Relaxed structures: NiAuIn4

In NiAuIn4, every Ni atom was replaced by Cu, Pd or Ag. Each began in the structure of NiAuIn4, and the atoms and the lattice relaxed within its symmetry.

NiAuIn4 (P4/mmm), relaxed in WC (SIESTA):
{"group": "P4/mmm", "cell": {"a": 4.421, "c": 6.61}, "sites": [["Au", "1d", 0.5, 0.5, 0.5], ["In", "4i", 0, 0.5, 0.2287], ["Ni", "1a", 0, 0, 0]]}

CuAuIn4 (P4/mmm), relaxed in WC (SIESTA):
{"group": "P4/mmm", "cell": {"a": 4.54, "c": 6.514}, "sites": [["Au", "1d", 0.5, 0.5, 0.5], ["Cu", "1a", 0, 0, 0], ["In", "4i", 0, 0.5, 0.2374]]}

PdAuIn4 (P4/mmm), relaxed in WC (SIESTA):
{"group": "P4/mmm", "cell": {"a": 4.581, "c": 6.533}, "sites": [["Au", "1d", 0.5, 0.5, 0.5], ["In", "4i", 0, 0.5, 0.2413], ["Pd", "1a", 0, 0, 0]]}

AgAuIn4 (P4/mmm), relaxed in WC (SIESTA):
{"group": "P4/mmm", "cell": {"a": 4.681, "c": 6.587}, "sites": [["Ag", "1a", 0, 0, 0], ["Au", "1d", 0.5, 0.5, 0.5], ["In", "4i", 0, 0.5, 0.2501]]}

AgAuIn4 (P4/mmm), held on the lattice of NiAuIn4, relaxed in r2SCAN (our DFT code):
{"group": "P4/mmm", "cell": {"a": 4.431, "c": 6.566}, "sites": [["Ag", "1a", 0, 0, 0], ["Au", "1d", 0.5, 0.5, 0.5], ["In", "4i", 0, 0.5, 0.2493]]}

AgAuIn4 (P4/mmm), held on the lattice of NiAuIn4, relaxed in PBEsol (our DFT code):
{"group": "P4/mmm", "cell": {"a": 4.404, "c": 6.53}, "sites": [["Ag", "1a", 0, 0, 0], ["Au", "1d", 0.5, 0.5, 0.5], ["In", "4i", 0, 0.5, 0.2489]]}

AgAuIn4 (P4/mmm), held on the lattice of NiAuIn4, relaxed in WC (SIESTA):
{"group": "P4/mmm", "cell": {"a": 4.421, "c": 6.61}, "sites": [["Ag", "1a", 0, 0, 0], ["Au", "1d", 0.5, 0.5, 0.5], ["In", "4i", 0, 0.5, 0.2488]]}
